Relaxed structures: NbMoS2Se2

In NbMoS2Se2, one S atom in 8 (next to 3 Nb) was replaced by N or As. All runs used one cell of 24 atoms, in which the atoms and the lattice relaxed.

NbMoS2Se2 (Imm2), relaxed in r2SCAN+D3(BJ):
{"group": "Imm2", "cell": {"a": 3.316, "b": 25.218, "c": 5.744}, "sites": [["Mo", "4d", 0, 0.25, 0.3447], ["Nb", "2a", 0, 0, 0.6417], ["Nb", "2b", 0, 0.5, 0.6694], ["S", "4d", 0, 0.0629, 0.3201], ["S", "4d", 0, 0.1914, 0.6774], ["Se", "4d", 0, 0.3164, 0.6786], ["Se", "4d", 0, 0.4334, 0.3236]]}

NbMoS2Se2 (Imm2), relaxed in rVV10:
{"group": "Imm2", "cell": {"a": 3.363, "b": 25.417, "c": 5.821}, "sites": [["Mo", "4d", 0, 0.25, 0.348], ["Nb", "2a", 0, 0, 0.6407], ["Nb", "2b", 0, 0.5, 0.6639], ["S", "4d", 0, 0.063, 0.3171], ["S", "4d", 0, 0.1911, 0.6808], ["Se", "4d", 0, 0.3173, 0.682], ["Se", "4d", 0, 0.4324, 0.3197]]}

NbMoS2Se2 (Imm2), relaxed in HSE06+D3(BJ):
{"group": "Imm2", "cell": {"a": 3.251, "b": 24.292, "c": 5.637}, "sites": [["Mo", "4d", 0, 0.2501, 0.6564], ["Nb", "2a", 0, 0, 0.3593], ["Nb", "2b", 0, 0.5, 0.3281], ["S", "4d", 0, 0.0656, 0.6789], ["S", "4d", 0, 0.1891, 0.3241], ["Se", "4d", 0, 0.3186, 0.3221], ["Se", "4d", 0, 0.4312, 0.6747]]}

N substituting for S (next to 3 Nb) in NbMoS2Se2 (Imm2), 1 in 8, relaxed in r2SCAN+D3(BJ):
24
Lattice="3.3104 -0.0547 -5.7014 3.3111 0.0546 5.7019 -1.6554 -12.66 -2.9695" pbc="T T T"
Se 1.657 -10.978 -6.896
Nb 1.598 -12.609 -4.826
Se 1.646 -8.024 -4.691
S 1.656 -4.858 -4.726
N 0 -11.706 -4.161
S 3.312 -11.032 -4.056
Se 3.319 -1.651 -3.856
Mo 3.31 -6.336 -3.764
Nb 0.002 -12.587 -2.235
Nb 3.311 -12.633 -2.226
Se -0.005 -4.631 -1.872
Se 3.314 -4.635 -1.878
S 0 -7.787 -1.846
S 3.308 -7.792 -1.848
Se 1.656 -10.922 -1.193
S 1.657 -1.729 -0.994
S 4.967 -1.586 -1.031
Mo 1.656 -6.296 -0.91
Mo 4.964 -6.303 -0.91
Nb 1.715 -12.556 0.875
Se 1.662 -7.968 1.008
S 1.653 -4.804 0.978
Se 3.304 -1.599 1.846
Mo 3.31 -6.273 1.941

N substituting for S (next to 3 Nb) in NbMoS2Se2 (Imm2), 1 in 8, relaxed in rVV10:
24
Lattice="3.3563 -0.0546 -5.7816 3.3586 0.0541 5.7829 -1.6782 -12.7515 -3.0102" pbc="T T T"
Se 1.679 -11.035 -7.003
Nb 1.62 -12.692 -4.9
Se 1.668 -8.11 -4.75
S 1.679 -4.887 -4.786
N -0.001 -11.789 -4.224
S 3.36 -11.098 -4.114
Se 3.365 -1.679 -3.914
Mo 3.356 -6.386 -3.81
Nb 0.006 -12.676 -2.263
Nb 3.356 -12.724 -2.261
S 0 -7.855 -1.866
S 3.355 -7.861 -1.867
Se -0.005 -4.644 -1.891
Se 3.361 -4.648 -1.897
Se 1.68 -10.977 -1.219
S 5.036 -1.602 -1.051
S 1.681 -1.748 -1.014
Mo 5.034 -6.352 -0.915
Mo 1.679 -6.345 -0.916
Nb 1.742 -12.639 0.879
Se 1.687 -8.053 1.029
S 1.677 -4.833 0.999
Se 3.35 -1.629 1.868
Mo 3.357 -6.322 1.976

N substituting for S (next to 3 Nb) in NbMoS2Se2 (Imm2), 1 in 8, relaxed in HSE06+D3(BJ):
24
Lattice="3.2504 -0.0542 -5.5986 3.2518 0.0541 5.5994 -1.6258 -12.1872 -2.9195" pbc="T T T"
Se 1.627 -10.511 -6.777
Nb 1.569 -12.142 -4.749
Se 1.611 -7.779 -4.604
S 1.626 -4.616 -4.642
N -0.001 -11.225 -4.098
S 3.253 -10.567 -3.977
Se 3.26 -1.657 -3.792
Mo 3.25 -6.097 -3.698
Nb 3.25 -12.168 -2.191
Nb 0.004 -12.119 -2.191
S 3.248 -7.553 -1.815
S 0.001 -7.546 -1.813
Se -0.006 -4.4 -1.836
Se 3.255 -4.405 -1.845
Se 1.625 -10.455 -1.176
S 1.628 -1.711 -0.981
S 4.877 -1.592 -1.009
Mo 1.626 -6.055 -0.893
Mo 4.874 -6.064 -0.892
Nb 1.684 -12.09 0.847
Se 1.638 -7.722 0.992
S 1.623 -4.563 0.961
Se 3.243 -1.608 1.807
Mo 3.25 -6.03 1.907

As substituting for S (next to 3 Nb) in NbMoS2Se2 (Imm2), 1 in 8, relaxed in r2SCAN+D3(BJ):
24
Lattice="3.3202 0.0279 -5.7342 3.3201 -0.0277 5.7341 -1.6603 -12.6582 -2.8068" pbc="T T T"
Se 1.675 -10.969 -6.689
Se 1.66 -7.983 -4.699
S 1.66 -4.83 -4.694
As 0 -10.871 -3.884
Se 3.318 -1.699 -3.865
S 3.32 -11.103 -3.801
Mo 3.32 -6.31 -3.741
Nb 3.305 -0.011 -1.868
S 0 -7.8 -1.843
S 3.32 -7.8 -1.841
Se 0 -4.645 -1.819
Se 3.32 -4.645 -1.817
Se 1.645 -10.996 -0.955
S 1.66 -1.601 -1.012
S 4.98 -1.595 -1.023
Mo 1.66 -6.326 -0.876
Mo 4.98 -6.326 -0.876
Nb 1.66 -0.049 0.844
Nb 4.98 -0.023 0.855
Se 1.66 -8.01 1.035
S 1.66 -4.857 1.04
Se 3.322 -1.727 1.869
Mo 3.32 -6.339 1.991
Nb 3.336 -0.038 3.866

As substituting for S (next to 3 Nb) in NbMoS2Se2 (Imm2), 1 in 8, relaxed in rVV10:
24
Lattice="3.3641 0.0333 -5.792 3.3639 -0.0335 5.7918 -1.6816 -12.8218 -2.8235" pbc="T T T"
Se 1.688 -11.084 -6.759
Se 1.685 -8.094 -4.718
S 1.682 -4.881 -4.709
S 3.365 -11.272 -3.859
As 0.001 -10.971 -3.884
Se 3.368 -1.752 -3.94
Mo 3.364 -6.383 -3.748
Nb 3.343 -0.034 -1.943
S 0 -7.899 -1.832
S 3.364 -7.899 -1.83
Se 0 -4.682 -1.805
Se 3.364 -4.68 -1.801
S 5.046 -1.609 -1.063
Se 1.678 -11.117 -0.967
S 1.682 -1.632 -1.049
Mo 1.682 -6.403 -0.856
Mo 5.046 -6.403 -0.856
Nb 1.683 -0.06 0.823
Nb 5.046 -0.018 0.867
Se 1.679 -8.127 1.074
S 1.682 -4.913 1.083
Se 3.361 -1.786 1.852
Mo 3.364 -6.42 2.041
Nb 3.386 -0.067 3.848

As substituting for S (next to 3 Nb) in NbMoS2Se2 (Imm2), 1 in 8, relaxed in HSE06+D3(BJ):
24
Lattice="3.2527 0.0486 -5.5775 3.2518 -0.0486 5.577 -1.6259 -12.2589 -2.682" pbc="T T T"
Se 1.656 -10.544 -6.456
Se 1.633 -7.758 -4.567
S 1.627 -4.602 -4.556
As 0 -10.402 -3.809
Se 3.258 -1.704 -3.733
S 3.252 -10.716 -3.615
Mo 3.253 -6.089 -3.631
S 0 -7.601 -1.798
S 3.252 -7.603 -1.792
Se -0.001 -4.441 -1.754
Nb 3.211 -0.028 -1.78
Se 3.253 -4.438 -1.749
S 1.626 -1.636 -0.961
S 4.879 -1.6 -0.973
Se 1.596 -10.591 -0.88
Mo 1.626 -6.124 -0.849
Mo 4.879 -6.125 -0.849
Nb 1.627 -0.079 0.868
Nb 4.877 -0.034 0.87
Se 1.62 -7.806 1.01
S 1.626 -4.65 1.021
Se 3.247 -1.753 1.844
Mo 3.252 -6.142 1.939
Nb 3.294 -0.076 3.798
